Crystal record: Ni3Zn2Sn2 (C2/m)

The starting structure is that of Ni3Sn4 (C2/m), with half of the Sn replaced by Zn in one ordered arrangement.

Method
The geometry is from PBEsol (VASP, 450 eV cutoff) under symmetry constraints. Values from the machine-learned potential PET-OMat-S follow a separate relaxation.

Computing times, on virtual CPUs of a shared server
Method | k-points | One run
PBEsol (VASP) | 9×9×7 | 2.3 min on 4 CPUs
PET-OMat-S | n/a | under 1 s on 1 CPU
One run is the wall time to compute the 7-atom cell from scratch, at fixed geometry with those k-points, plus any analysis of its bands, orbitals and charges, which differs between methods.

The density of states is a broadened average over interpolated bands, and can be 20% or more from the value at the Fermi level itself. The properties listed below are for a state with no moment on Ni.

Properties
Property | PBEsol | PET-OMat-S
Formation energy (eV/atom) | −0.154 | −0.141
Volume per atom (Å³) | 15.86 | 16.59
Bulk modulus (GPa) | n/a | 96
Density of states at E_F (states/eV per atom) | 0.47 | n/a
Highest phonon at Γ (cm⁻¹) | 255 | 239

It has no band gap in PBEsol.

Stability
At 0 K, PBEsol finds no imaginary vibration at the zone centre.

Structure
data_Ni3Zn2Sn2
_symmetry_space_group_name_H-M 'C2/m'
_symmetry_Int_Tables_number 12
_cell_length_a 11.83
_cell_length_b 3.984
_cell_length_c 4.89
_cell_angle_alpha 90
_cell_angle_beta 105.56
_cell_angle_gamma 90
loop_
_atom_site_label
_atom_site_fract_x
_atom_site_fract_y
_atom_site_fract_z
Ni1 0 0 0
Ni2 0.2113 0 0.3344
Zn1 0.8162 0 0.173
Sn1 0.5797 0 0.3192